Crystal record: Y2HfTiN2O4 (C2)

This crystal was modelled from YTiNO2 (I212121; itself made from LaTiNO2 by substitution) by replacing 50% of the Ti by Hf in an ordered pattern.

Method
Our DFT code relaxed the cell in r2SCAN, with our DFT code's soft PAW datasets, plane waves to 500 eV, Gaussian smearing of 0.02 eV. A copy was also relaxed with the hybrid HSE06 (VASP) and PBEsol (our DFT code).

Computing times, on virtual CPUs of a shared AMD EPYC server
Method | k-points | One run
r2SCAN (our DFT code) | 6×6×6 | 76 s on 1 CPU
PBEsol (our DFT code) | 6×6×6 | 56 s on 1 CPU
mBEEF (VASP) | 6×6×6 | not given
r2SCAN+D3(BJ) (our DFT code) | 6×6×6 | 51 s on 1 CPU
r2SCANh+SOC (our DFT code) | 3×3×3 | 4.5 min on 2 CPUs
HSE06 (VASP) | 3×3×3 | not given
PBEsol+DMFT (w2dynamics) | 8×8×8 | not given
One run is the wall time to compute the 10-atom cell from scratch, at fixed geometry with those k-points, plus any analysis of its bands, orbitals and charges, which differs between methods. Semilocal runs correct the energies, forces and stresses of r2SCANh+SOC (our DFT code) and HSE06 (VASP) for a coarse k-mesh, and a single run's time leaves them out. DMFT's k-points and times are for primitive cells, which can have fewer atoms, and one run covers its bands and all the iterations of its loop.

A static permittivity above about 25 can be sensitive to the pseudopotentials for Hf and Ti. Programs then differ by 10 to 40%, and two that agree can share an error. The HSE06 k-mesh is coarse, which can put its gap about 0.05 eV off.

Structure
The crystal is monoclinic (C2). Its primitive cell in extended XYZ format, in Å:
10
Lattice="-2.8174 2.8048 3.9436 2.8174 -2.7551 3.9082 2.8174 2.7551 -3.9082" pbc="T T T"
N 0.023 1.359 5.373
N 2.841 1.471 2.496
O 1.542 -0.658 3.972
O 1.542 0.683 -0.046
O -0.02 4.183 1.445
O -0.02 1.402 2.517
Hf 1.454 0.012 1.963
Ti 1.254 0.037 5.889
Y 1.326 2.642 3.931
Y 1.326 2.942 0.03

Properties
Property | r2SCAN | HSE06 | PBEsol
Band gap (eV) | 2.51 | 3.34 | 2.08
Formation energy (eV/atom) | −3.018 | −2.942 | −2.820
Volume per atom (Å³) | 12.30 | 12.16 | 12.12
Mean static permittivity | 43.0 | n/a | 43.3
Bulk modulus (GPa) | n/a | n/a | 188
Harmonic-mean electron mass (m_e) | 0.874 | 0.776 | 0.787

In r2SCAN the gap is indirect; the conduction edge is mainly Ti d and Hf d. Dynamical mean-field theory (PBEsol+DMFT in w2dynamics; U = 4.6 eV and J = 0.57 eV on Ti d; a static U of 6 eV on N p and 8 eV on O p) describes the paramagnet at 600 K. Such results depend on U and J, and a gap is typically 0.6 eV off. The paramagnet is an insulator, whose states are 4% Ti d just below the gap and 70% just above. It has a gap of about 2.9 eV and no large unscreened d moment.

Stability
At 0 K, r2SCAN finds no imaginary vibration at the zone centre, though the machine-learned potential MACE-MPA-0 finds it unstable, with imaginary vibration in a supercell of 80 atoms (down to 96i cm⁻¹).